Relaxed structures: SnGeSSe

In SnGeSSe, every Ge atom was replaced by Cd or Pb. Each began in the structure of SnGeSSe, and the atoms and the lattice relaxed within its symmetry.

SnGeSSe (R3m), relaxed in r2SCAN (VASP):
{"group": "R3m", "cell": {"a": 3.979, "c": 21.622}, "sites": [["Ge", "3a", 0, 0, 0.4932], ["S", "3a", 0, 0, 0.2549], ["Se", "3a", 0, 0, 0.7652], ["Sn", "3a", 0, 0, 0.9867]]}

SnGeSSe (R3m), relaxed in SCAN (VASP):
{"group": "R3m", "cell": {"a": 3.98, "c": 21.329}, "sites": [["Ge", "3a", 0, 0, 0.4939], ["S", "3a", 0, 0, 0.254], ["Se", "3a", 0, 0, 0.7647], ["Sn", "3a", 0, 0, 0.9874]]}

SnGeSSe (R3m), relaxed in PBE (CP2K):
{"group": "R3m", "cell": {"a": 4.053, "c": 20.758}, "sites": [["Ge", "3a", 0, 0, 0.5039], ["S", "3a", 0, 0, 0.7485], ["Se", "3a", 0, 0, 0.2371], ["Sn", "3a", 0, 0, 0.0104]]}

SnCdSSe (R3m), unstable to distortion according to a learned potential, relaxed in LDA (GPAW):
{"group": "R3m", "cell": {"a": 4.003, "c": 19.241}, "sites": [["Cd", "3a", 0, 0, 0.5048], ["S", "3a", 0, 0, 0.2428], ["Se", "3a", 0, 0, 0.7553], ["Sn", "3a", 0, 0, 0.9971]]}

SnCdSSe (R3m), unstable to distortion according to a learned potential, relaxed in PBE (CP2K):
{"group": "R3m", "cell": {"a": 4.121, "c": 20.025}, "sites": [["Cd", "3a", 0, 0, 0.4938], ["S", "3a", 0, 0, 0.7586], ["Se", "3a", 0, 0, 0.246], ["Sn", "3a", 0, 0, 0.0016]]}

SnPbSSe (R3m), relaxed in r2SCAN (VASP):
{"group": "R3m", "cell": {"a": 4.24, "c": 20.786}, "sites": [["Pb", "3a", 0, 0, 0.4977], ["S", "3a", 0, 0, 0.7463], ["Se", "3a", 0, 0, 0.252], ["Sn", "3a", 0, 0, 0.004]]}

SnPbSSe (R3m), relaxed in SCAN (VASP):
{"group": "R3m", "cell": {"a": 4.208, "c": 21.359}, "sites": [["Pb", "3a", 0, 0, 0.504], ["S", "3a", 0, 0, 0.7404], ["Se", "3a", 0, 0, 0.2468], ["Sn", "3a", 0, 0, 0.0088]]}

SnPbSSe (R3m), relaxed in PBE (CP2K):
{"group": "R3m", "cell": {"a": 4.279, "c": 20.984}, "sites": [["Pb", "3a", 0, 0, 0.4953], ["S", "3a", 0, 0, 0.7493], ["Se", "3a", 0, 0, 0.2536], ["Sn", "3a", 0, 0, 0.0018]]}

SnCdSSe (R3m), held on the lattice of SnGeSSe, relaxed in LDA (GPAW) (doubtful: it relaxed to a cell whose proportions differ from the given one's by over 8%):
{"group": "R3m", "cell": {"a": 3.946, "c": 19.649}, "sites": [["Cd", "3a", 0, 0, 0.505], ["S", "3a", 0, 0, 0.2425], ["Se", "3a", 0, 0, 0.7551], ["Sn", "3a", 0, 0, 0.9974]]}

SnCdSSe (R3m), held on the lattice of SnGeSSe, relaxed in PBE (CP2K):
{"group": "R3m", "cell": {"a": 4.053, "c": 20.73}, "sites": [["Cd", "3a", 0, 0, 0.4917], ["S", "3a", 0, 0, 0.7607], ["Se", "3a", 0, 0, 0.2475], ["Sn", "3a", 0, 0, 0.0001]]}
